Crystal record: LaCu2Zn3 (P6/mmm)

This crystal was built from LaRh2Zn3 (P6/mmm) by replacing Rh by Cu.

r2SCAN: meta-GGA DFT, gave the structure
PBEsol: plane-wave DFT, relaxed for itself

Computing times, on virtual CPUs of a shared Intel Xeon server
Method | k-points | One run
r2SCAN | 8×8×9 | 42 s on 1 CPU
PBEsol | 8×8×9 | 36 s on 1 CPU
r2SCAN+SOC | 8×8×9 | 88 s on 1 CPU
HSE06 | 7×7×7 | 77 s on 4 CPUs
One run is the wall time to compute the 6-atom cell from scratch, at fixed geometry with those k-points, plus any analysis of its bands, orbitals and charges, which differs between methods.

The plasma energy is the unscreened one, from the bands' slopes on the Fermi surface, which was sampled on a fine grid of its own, and not on the k-mesh. It is not the plasmon's energy, which is shifted by transitions between bands. Among metals that have been measured, Drude fits to optical data mostly come within 10% of such values for simple and noble metals. They are up to about 40% lower for transition metals and their compounds, and lower still for strongly correlated ones. The mean over directions is a root mean square. The resistivity is only the part that phonons cause in a perfect, ordered crystal, by the Boltzmann equation with harmonic phonons and no thermal expansion. In tests, half of 74 compounds measured 1.1 to 2 times r2SCAN's value, or 1.2 to 2.1 times PBEsol's, in part from their defects. A quarter measured more, carbides often several times as much, and a few about a third less than was computed. The mean over directions is the inverse of the mean conductivity, and is near a polycrystal's value.

data_LaCu2Zn3
_symmetry_space_group_name_H-M 'P6/mmm'
_symmetry_Int_Tables_number 191
_cell_length_a 5.262
_cell_length_b 5.262
_cell_length_c 4.212
_cell_angle_alpha 90
_cell_angle_beta 90
_cell_angle_gamma 120
loop_
_atom_site_label
_atom_site_fract_x
_atom_site_fract_y
_atom_site_fract_z
Zn1 0 0.5 0.5
Cu1 0.3333 0.6667 0
La1 0 0 0

At 0 K, r2SCAN finds no imaginary vibration in a supercell of 72 atoms.

Property | r2SCAN | PBEsol
Formation energy (eV/atom) | −0.310 | −0.290
Volume per atom (Å³) | 16.83 | 16.40
Resistivity from phonons at 300 K (mean over directions), in μΩ cm | 18.8 | 17.5
Drude plasma energy (mean over directions), in eV | 5.15 | 5.01

It has no band gap in r2SCAN. It has none in HSE06 either.